Relaxed structures: BeSO4

Hydrostatic pressure was applied to BeSO4. The atoms and the lattice relaxed at each pressure.

BeSO4 (I-4), relaxed in AM05 (VASP):
{"group": "I-4", "cell": {"a": 4.587, "c": 6.944}, "sites": [["Be", "2d", 0, 0.5, 0.75], ["O", "8g", 0.1255, 0.234, 0.8802], ["S", "2a", 0, 0, 0]]}

BeSO4 (I-4), at 1.5 GPa, relaxed in PBEsol (Quantum ESPRESSO):
{"group": "I-4", "cell": {"a": 4.427, "c": 6.917}, "sites": [["Be", "2d", 0, 0.5, 0.75], ["O", "8g", 0.1473, 0.2342, 0.8797], ["S", "2a", 0, 0, 0]]}

BeSO4 (I-4), at 1.5 GPa, relaxed in AM05 (VASP):
{"group": "I-4", "cell": {"a": 4.485, "c": 6.923}, "sites": [["Be", "2d", 0, 0.5, 0.75], ["O", "8g", 0.1381, 0.234, 0.8801], ["S", "2a", 0, 0, 0]]}

BeSO4 (I-4), at 3 GPa, relaxed in PBEsol (Quantum ESPRESSO):
{"group": "I-4", "cell": {"a": 4.339, "c": 6.915}, "sites": [["Be", "2d", 0, 0.5, 0.75], ["O", "8g", 0.1572, 0.2343, 0.8797], ["S", "2a", 0, 0, 0]]}

BeSO4 (I-4), at 3 GPa, relaxed in AM05 (VASP):
{"group": "I-4", "cell": {"a": 4.393, "c": 6.915}, "sites": [["Be", "2d", 0, 0.5, 0.75], ["O", "8g", 0.1487, 0.2341, 0.8801], ["S", "2a", 0, 0, 0]]}

BeSO4 (I-4), at 4.5 GPa, relaxed in PBEsol (Quantum ESPRESSO):
{"group": "I-4", "cell": {"a": 4.262, "c": 6.922}, "sites": [["Be", "2d", 0, 0.5, 0.75], ["O", "8g", 0.1657, 0.2344, 0.8798], ["S", "2a", 0, 0, 0]]}

BeSO4 (I-4), at 4.5 GPa, relaxed in AM05 (VASP):
{"group": "I-4", "cell": {"a": 4.313, "c": 6.915}, "sites": [["Be", "2d", 0, 0.5, 0.75], ["O", "8g", 0.1578, 0.2342, 0.8801], ["S", "2a", 0, 0, 0]]}
